Computed properties of Pd6PtGe4 (P3m1)

This crystal was derived from Ni6PtGe4 (P3m1; itself made from Ni7Ge4 by substitution) by replacing Ni by Pd.

GPAW relaxed the cell in PBEsol, with GPAW's PBE PAW data sets, plane waves to 650 eV, Gaussian smearing of 0.1 eV. A copy was also relaxed with the machine-learned potential PET-OMat-S.

Computing times, on virtual CPUs of a shared Intel Xeon server
Method | k-points | One run
PBEsol (GPAW) | 9×9×3 | 86 s on 8 CPUs
r2SCAN (VASP) | 9×9×3 | not given
PET-OMat-S | n/a | under 1 s on 1 CPU
One run is the wall time to compute the 11-atom cell from scratch, at fixed geometry with those k-points, plus any analysis of its bands, orbitals and charges, which differs between methods.

A machine-learned potential finds that this structure, once disturbed, distorts and gains at least 6 meV per atom. The density of states is a broadened average over interpolated bands, and can be 20% or more from the value at the Fermi level itself.

data_Pd6PtGe4
_symmetry_space_group_name_H-M 'P3m1'
_symmetry_Int_Tables_number 156
_cell_length_a 4.047
_cell_length_b 4.047
_cell_length_c 12.437
_cell_angle_alpha 90
_cell_angle_beta 90
_cell_angle_gamma 120
loop_
_atom_site_label
_atom_site_fract_x
_atom_site_fract_y
_atom_site_fract_z
Pd1 0 0 0.3549
Pd2 0 0 0.8764
Pd3 0 0 0.0928
Pd4 0 0 0.6146
Pd5 0.6667 0.3333 0.4783
Pd6 0.3333 0.6667 0.7408
Ge1 0.6667 0.3333 0.2738
Ge2 0.6667 0.3333 0.8024
Ge3 0.3333 0.6667 0.0103
Ge4 0.3333 0.6667 0.5379
Pt1 0.3333 0.6667 0.2177

At 0 K, PET-OMat-S finds a vibration that is very soft or unstable.

Method | Formation energy (eV/atom) | Volume per atom (Å³) | Density of states within 0.4 eV of E_F (states/eV per atom)
PBEsol | −0.418 | 16.04 | 0.35
PET-OMat-S | −0.395 | 16.72 | n/a

It has no band gap in PBEsol.